Relaxed structures: MnFe2Pt4Ni5

The amount of Au in MnFe2Pt4Ni5 was varied, by putting it in place of one Ni atom (next to 4 Fe, 4 Ni and 4 Pt) in cells of 24 and 12 atoms. In each cell the atoms and the lattice relaxed.

Au substituting for Ni (next to 4 Fe, 4 Ni and 4 Pt) in MnFe2Pt4Ni5 (P4mm), 10% Au, spin-polarized, relaxed in PBEsol (VASP):
{"group": "I4mm", "cell": {"a": 5.356, "c": 21.346}, "sites": [["Au", "2a", 0, 0, 0.3226], ["Fe", "4b", 0, 0.5, 0.001], ["Fe", "4b", 0, 0.5, 0.3248], ["Mn", "4b", 0, 0.5, 0.1736], ["Ni", "2a", 0, 0, 0.0004], ["Ni", "2a", 0, 0, 0.1742], ["Ni", "2a", 0, 0, 0.5006], ["Ni", "2a", 0, 0, 0.6709], ["Ni", "2a", 0, 0, 0.829], ["Ni", "8c", 0.2376, 0.2376, 0.7491], ["Pt", "8c", 0.2481, 0.2481, 0.9157], ["Pt", "8c", 0.2495, 0.2495, 0.086]]}

Au substituting for Ni (next to 4 Fe, 4 Ni and 4 Pt) in MnFe2Pt4Ni5 (P4mm), 20% Au, spin-polarized, relaxed in PBEsol (VASP):
12
Lattice="3.7981 0 0 0 3.7981 0 0 0 10.8175" pbc="T T T"
Ni 1.899 1.899 0.042
Fe 0 0 0.05
Pt 1.899 0 1.863
Pt 0 1.899 1.863
Mn 0 0 3.722
Ni 1.899 1.899 3.701
Ni 1.899 0 5.318
Ni 0 1.899 5.318
Fe 0 0 7.033
Au 1.899 1.899 7.042
Pt 1.899 0 9.067
Pt 0 1.899 9.067
